Relaxed structures: Nb2MoCu

In Nb2MoCu, every Cu atom was replaced by Ni or Ru. Each began in the structure of Nb2MoCu, and the atoms and the lattice relaxed within its symmetry.

Nb2MoCu (P4/mmm), relaxed in LDA (GPAW):
{"group": "P4/mmm", "cell": {"a": 3.211, "c": 5.861}, "sites": [["Cu", "1d", 0.5, 0.5, 0.5], ["Mo", "1c", 0.5, 0.5, 0], ["Nb", "2g", 0, 0, 0.2535]]}

Nb2MoCu (P4/mmm), relaxed in r2SCAN+rVV10 (VASP):
{"group": "P4/mmm", "cell": {"a": 3.25, "c": 5.967}, "sites": [["Cu", "1d", 0.5, 0.5, 0.5], ["Mo", "1c", 0.5, 0.5, 0], ["Nb", "2g", 0, 0, 0.2527]]}

Nb2MoNi (P4/mmm), relaxed in OFR2 (VASP):
{"group": "P4/mmm", "cell": {"a": 3.205, "c": 5.96}, "sites": [["Mo", "1c", 0.5, 0.5, 0], ["Nb", "2g", 0, 0, 0.2555], ["Ni", "1d", 0.5, 0.5, 0.5]]}

Nb2MoNi (P4/mmm), relaxed in LDA (SIESTA):
{"group": "P4/mmm", "cell": {"a": 3.184, "c": 5.903}, "sites": [["Mo", "1c", 0.5, 0.5, 0], ["Nb", "2g", 0, 0, 0.2561], ["Ni", "1d", 0.5, 0.5, 0.5]]}

Nb2MoRu (P4/mmm), relaxed in LDA (GPAW):
{"group": "P4/mmm", "cell": {"a": 3.144, "c": 6.271}, "sites": [["Mo", "1c", 0.5, 0.5, 0], ["Nb", "2g", 0, 0, 0.2474], ["Ru", "1d", 0.5, 0.5, 0.5]]}

Nb2MoRu (P4/mmm), relaxed in r2SCAN+rVV10 (VASP):
{"group": "P4/mmm", "cell": {"a": 3.187, "c": 6.362}, "sites": [["Mo", "1c", 0.5, 0.5, 0], ["Nb", "2g", 0, 0, 0.2475], ["Ru", "1d", 0.5, 0.5, 0.5]]}
